Relaxed structures: Hf2Zr2S5Te3

In a sheet of Hf2Zr2S5Te3, one S atom in 15 (site 3 of 5) was replaced by P, Cl or As. All runs used one cell of 36 atoms, in which the atoms and the in-plane lattice relaxed.

A sheet of Hf2Zr2S5Te3, relaxed in r2SCAN:
36
Lattice="13.1294 0 0 0 11.2143 0 0 0 16.9246" pbc="T T F"
Te 5.439 1.869 6.491
Te 5.439 5.607 6.491
Te 5.439 9.345 6.491
S 2.096 0 7.106
S 8.833 0 7.127
S 12.037 1.869 7.114
S 2.096 3.738 7.106
S 8.833 3.738 7.127
S 12.037 5.607 7.114
S 2.096 7.476 7.106
S 8.833 7.476 7.127
S 12.037 9.345 7.114
Zr 6.585 0 8.39
Hf 3.258 1.869 8.423
Zr 6.585 3.738 8.39
Hf 3.258 5.607 8.423
Zr 6.585 7.476 8.39
Hf 3.258 9.345 8.423
Zr 13.075 0 8.498
Hf 9.917 1.869 8.497
Zr 13.075 3.738 8.498
Hf 9.917 5.607 8.497
Zr 13.075 7.476 8.498
Hf 9.917 9.345 8.497
S 4.383 0 9.733
S 4.383 3.738 9.733
S 4.383 7.476 9.733
S 10.924 0 9.916
S 10.924 3.738 9.916
S 10.924 7.476 9.916
Te 7.651 1.869 10.335
Te 7.651 5.607 10.335
Te 7.651 9.345 10.335
Te 1.144 1.869 10.396
Te 1.144 5.607 10.396
Te 1.144 9.345 10.396

A sheet of Hf2Zr2S5Te3, relaxed in PBEsol:
36
Lattice="12.8929 0 0 0 10.9435 0 0 0 16.9246" pbc="T T F"
Te 5.336 1.824 6.483
Te 5.336 5.472 6.483
Te 5.336 9.12 6.483
S 2.065 0 7.085
S 8.658 0 7.1
S 11.816 1.824 7.078
S 2.065 3.648 7.085
S 8.658 3.648 7.1
S 11.816 5.472 7.078
S 2.065 7.296 7.085
S 8.658 7.296 7.1
S 11.816 9.12 7.078
Zr 6.464 0 8.401
Hf 3.208 1.824 8.43
Zr 6.464 3.648 8.401
Hf 3.208 5.472 8.43
Zr 6.464 7.296 8.401
Hf 3.208 9.12 8.43
Zr 12.839 0 8.482
Hf 9.734 1.824 8.488
Zr 12.839 3.648 8.482
Hf 9.734 5.472 8.488
Zr 12.839 7.296 8.482
Hf 9.734 9.12 8.488
S 4.309 0 9.776
S 4.309 3.648 9.776
S 4.309 7.296 9.776
S 10.731 0 9.931
S 10.731 3.648 9.931
S 10.731 7.296 9.931
Te 1.124 1.824 10.413
Te 7.521 1.824 10.36
Te 1.124 5.472 10.413
Te 7.521 5.472 10.36
Te 1.124 9.12 10.413
Te 7.521 9.12 10.36

A sheet of Hf2Zr2S5Te3, relaxed in r2SCAN+rVV10:
36
Lattice="13.0698 0 0 0 11.1356 0 0 0 16.9246" pbc="T T F"
Te 5.413 1.856 6.488
Te 5.413 5.568 6.488
Te 5.413 9.28 6.488
S 2.088 0 7.097
S 8.79 0 7.119
S 11.979 1.856 7.102
S 2.088 3.712 7.097
S 8.79 3.712 7.119
S 11.979 5.568 7.102
S 2.088 7.424 7.097
S 8.79 7.424 7.119
S 11.979 9.28 7.102
Zr 6.555 0 8.394
Hf 3.244 1.856 8.425
Zr 6.555 3.712 8.394
Hf 3.244 5.568 8.425
Zr 6.555 7.424 8.394
Hf 3.244 9.28 8.425
Zr 13.017 0 8.494
Hf 9.872 1.856 8.496
Zr 13.017 3.712 8.494
Hf 9.872 5.568 8.496
Zr 13.017 7.424 8.494
Hf 9.872 9.28 8.496
S 4.363 0 9.746
S 4.363 3.712 9.746
S 4.363 7.424 9.746
S 10.876 0 9.923
S 10.876 3.712 9.923
S 10.876 7.424 9.923
Te 7.618 1.856 10.345
Te 7.618 5.568 10.345
Te 7.618 9.28 10.345
Te 1.139 1.856 10.399
Te 1.139 5.568 10.399
Te 1.139 9.28 10.399

P substituting for S (site 3 of 5) in a sheet of Hf2Zr2S5Te3, 1 in 15, relaxed in r2SCAN:
36
Lattice="13.1744 0 0 0 11.1829 0 0 0 16.9246" pbc="T T F"
Te 5.437 1.882 6.486
Te 5.443 5.591 6.503
Te 5.437 9.301 6.486
P 8.851 0 7.017
S 2.105 0 7.133
S 12.115 1.863 7.111
S 2.091 3.733 7.15
S 8.853 3.755 7.123
S 12.087 5.591 7.133
S 8.853 7.428 7.123
S 2.091 7.45 7.15
S 12.115 9.32 7.111
Zr 6.695 0 8.312
Hf 9.921 1.812 8.42
Zr 6.619 3.726 8.377
Hf 3.248 5.591 8.449
Zr 6.619 7.457 8.377
Hf 9.921 9.371 8.42
Zr 13.102 0 8.507
Hf 3.286 1.849 8.452
Zr 13.085 3.717 8.524
Hf 9.966 5.591 8.521
Zr 13.085 7.466 8.524
Hf 3.286 9.334 8.452
S 4.419 0 9.731
S 4.416 3.726 9.74
S 4.416 7.457 9.74
S 10.964 0 9.9
S 10.951 3.719 9.914
S 10.951 7.464 9.914
Te 7.68 1.862 10.314
Te 7.663 5.591 10.335
Te 7.68 9.321 10.314
Te 1.148 1.862 10.436
Te 1.152 5.591 10.445
Te 1.148 9.321 10.436

P substituting for S (site 3 of 5) in a sheet of Hf2Zr2S5Te3, 1 in 15, relaxed in PBEsol:
36
Lattice="12.9414 0 0 0 10.9039 0 0 0 16.9246" pbc="T T F"
Te 5.343 1.836 6.475
Te 5.34 5.452 6.494
Te 5.343 9.068 6.475
P 8.669 0 6.994
S 2.072 0 7.107
S 11.892 1.813 7.079
S 2.054 3.642 7.125
S 8.682 3.66 7.093
S 11.865 5.452 7.101
S 8.682 7.243 7.093
S 2.054 7.262 7.125
S 11.892 9.09 7.079
Zr 6.561 0 8.338
Hf 3.246 1.805 8.439
Hf 9.741 1.775 8.422
Zr 6.5 3.635 8.389
Zr 6.5 7.268 8.389
Hf 3.246 9.099 8.439
Hf 9.741 9.129 8.422
Zr 12.87 0 8.496
Zr 12.852 3.622 8.508
Hf 3.206 5.452 8.451
Hf 9.778 5.452 8.514
Zr 12.852 7.282 8.508
S 4.349 0 9.772
S 4.342 3.631 9.781
S 4.342 7.273 9.781
S 10.775 0 9.918
S 10.758 3.621 9.932
S 10.758 7.283 9.932
Te 7.556 1.817 10.345
Te 7.556 9.087 10.345
Te 1.136 1.816 10.449
Te 7.537 5.452 10.363
Te 1.136 9.088 10.449
Te 1.13 5.452 10.46

Cl substituting for S (site 3 of 5) in a sheet of Hf2Zr2S5Te3, 1 in 15, relaxed in r2SCAN:
36
Lattice="13.0994 0 0 0 11.2907 0 0 0 16.9246" pbc="T T F"
Te 5.45 1.866 6.506
Te 5.451 5.645 6.499
Te 5.45 9.425 6.506
S 2.082 0 7.084
Cl 8.83 0 7.124
S 11.973 1.896 7.121
S 8.837 3.743 7.144
S 2.109 3.767 7.063
S 11.999 5.645 7.095
S 2.109 7.524 7.063
S 8.837 7.548 7.144
S 11.973 9.395 7.121
Hf 3.231 1.9 8.379
Zr 6.566 3.756 8.407
Hf 3.296 5.645 8.402
Zr 6.566 7.534 8.407
Hf 3.231 9.391 8.379
Zr 6.426 0 8.474
Zr 13.036 0 8.474
Zr 13.087 3.782 8.453
Hf 9.863 5.645 8.484
Zr 13.087 7.509 8.453
Hf 9.949 1.996 8.617
Hf 9.949 9.295 8.617
S 4.313 0 9.75
S 4.352 3.762 9.723
S 4.352 7.529 9.723
S 10.871 0 9.899
S 10.927 3.8 9.947
S 10.927 7.49 9.947
Te 7.634 1.868 10.329
Te 7.638 5.645 10.335
Te 7.634 9.422 10.329
Te 1.133 1.883 10.361
Te 1.134 5.645 10.36
Te 1.133 9.408 10.361

Cl substituting for S (site 3 of 5) in a sheet of Hf2Zr2S5Te3, 1 in 15, relaxed in PBEsol:
36
Lattice="12.877 0 0 0 10.9406 0 0 0 16.9246" pbc="T T F"
Te 5.343 1.807 6.489
Te 5.357 5.47 6.478
Te 5.343 9.133 6.489
S 2.08 3.65 7.037
S 11.791 5.47 7.032
S 2.08 7.291 7.037
S 2.05 0 7.062
Cl 8.661 0 7.11
S 11.758 1.831 7.072
S 8.664 3.622 7.111
S 8.664 7.318 7.111
S 11.758 9.11 7.072
Hf 3.169 1.839 8.406
Zr 6.453 3.641 8.42
Zr 12.861 3.664 8.44
Hf 3.227 5.47 8.414
Zr 6.453 7.3 8.42
Zr 12.861 7.277 8.44
Hf 3.169 9.102 8.406
Zr 6.326 0 8.478
Zr 12.819 0 8.468
Hf 9.72 5.47 8.455
Hf 9.787 1.923 8.589
Hf 9.787 9.018 8.589
S 4.249 0 9.797
S 4.287 3.647 9.771
S 4.287 7.294 9.771
S 10.7 0 9.931
S 10.754 3.688 9.961
S 10.754 7.253 9.961
Te 1.115 1.827 10.39
Te 7.511 1.81 10.367
Te 1.119 5.47 10.381
Te 7.525 5.47 10.365
Te 1.115 9.114 10.39
Te 7.511 9.131 10.367

As substituting for S (site 3 of 5) in a sheet of Hf2Zr2S5Te3, 1 in 15, relaxed in r2SCAN:
36
Lattice="13.1838 0 0 0 11.1933 0 0 0 16.9246" pbc="T T F"
Te 5.427 1.892 6.488
Te 5.443 5.597 6.51
Te 5.427 9.301 6.488
As 8.859 0 6.881
S 2.107 0 7.142
S 12.135 1.869 7.118
S 8.857 3.767 7.124
S 12.1 5.597 7.142
S 8.857 7.426 7.124
S 12.135 9.325 7.118
S 2.094 3.74 7.16
S 2.094 7.454 7.16
Zr 6.677 0 8.306
Hf 9.94 1.833 8.421
Zr 6.623 3.73 8.38
Zr 6.623 7.464 8.38
Hf 9.94 9.361 8.421
Zr 13.113 0 8.513
Hf 3.286 1.852 8.459
Zr 13.1 3.721 8.533
Hf 3.252 5.597 8.463
Hf 9.973 5.597 8.522
Zr 13.1 7.472 8.533
Hf 3.286 9.341 8.459
S 4.423 0 9.733
S 4.421 3.728 9.747
S 4.421 7.465 9.747
S 10.961 0 9.89
S 10.958 3.723 9.916
S 10.958 7.471 9.916
Te 7.689 1.856 10.303
Te 7.668 5.597 10.337
Te 7.689 9.337 10.303
Te 1.147 1.862 10.444
Te 1.147 9.331 10.444
Te 1.154 5.597 10.456

As substituting for S (site 3 of 5) in a sheet of Hf2Zr2S5Te3, 1 in 15, relaxed in PBEsol:
36
Lattice="12.9458 0 0 0 10.9213 0 0 0 16.9246" pbc="T T F"
Te 5.332 1.847 6.479
Te 5.339 5.461 6.503
Te 5.332 9.075 6.479
As 8.673 0 6.857
S 2.073 0 7.115
S 11.906 1.818 7.086
S 2.058 3.652 7.132
S 8.683 3.672 7.095
S 11.874 5.461 7.108
S 8.683 7.249 7.095
S 2.058 7.27 7.132
S 11.906 9.104 7.086
Zr 6.541 0 8.334
Hf 3.244 1.81 8.448
Hf 9.756 1.796 8.426
Zr 6.502 3.641 8.392
Zr 6.502 7.28 8.392
Hf 3.244 9.112 8.448
Hf 9.756 9.126 8.426
Zr 12.878 0 8.502
Zr 12.864 3.628 8.514
Hf 3.207 5.461 8.465
Hf 9.783 5.461 8.512
Zr 12.864 7.293 8.514
S 4.35 0 9.774
S 4.345 3.635 9.788
S 4.345 7.286 9.788
S 10.768 0 9.91
S 10.76 3.628 9.933
S 10.76 7.294 9.933
Te 7.561 1.813 10.336
Te 7.561 9.108 10.336
Te 7.539 5.461 10.363
Te 1.133 1.819 10.455
Te 1.13 5.461 10.468
Te 1.133 9.103 10.455

As substituting for S (site 3 of 5) in a sheet of Hf2Zr2S5Te3, 1 in 15, relaxed in r2SCAN+rVV10:
36
Lattice="13.115 0 0 0 11.1372 0 0 0 16.9246" pbc="T T F"
Te 5.399 1.882 6.488
Te 5.413 5.569 6.51
Te 5.399 9.255 6.488
As 8.809 0 6.876
S 2.1 0 7.133
S 12.069 1.859 7.108
S 8.81 3.748 7.116
S 12.034 5.569 7.132
S 8.81 7.389 7.116
S 12.069 9.278 7.108
S 2.086 3.721 7.15
S 2.086 7.416 7.15
Zr 6.639 0 8.313
Hf 9.888 1.825 8.422
Zr 6.588 3.711 8.384
Zr 6.588 7.426 8.384
Hf 9.888 9.312 8.422
Zr 13.047 0 8.51
Hf 3.27 1.843 8.459
Zr 13.034 3.702 8.529
Hf 3.237 5.569 8.465
Hf 9.919 5.569 8.521
Zr 13.034 7.435 8.529
Hf 3.27 9.294 8.459
S 4.399 0 9.745
S 4.397 3.709 9.759
S 4.397 7.428 9.759
S 10.905 0 9.896
S 10.9 3.703 9.922
S 10.9 7.434 9.922
Te 7.65 1.848 10.31
Te 7.629 5.569 10.342
Te 7.65 9.289 10.31
Te 1.141 1.853 10.444
Te 1.141 9.284 10.444
Te 1.147 5.569 10.456
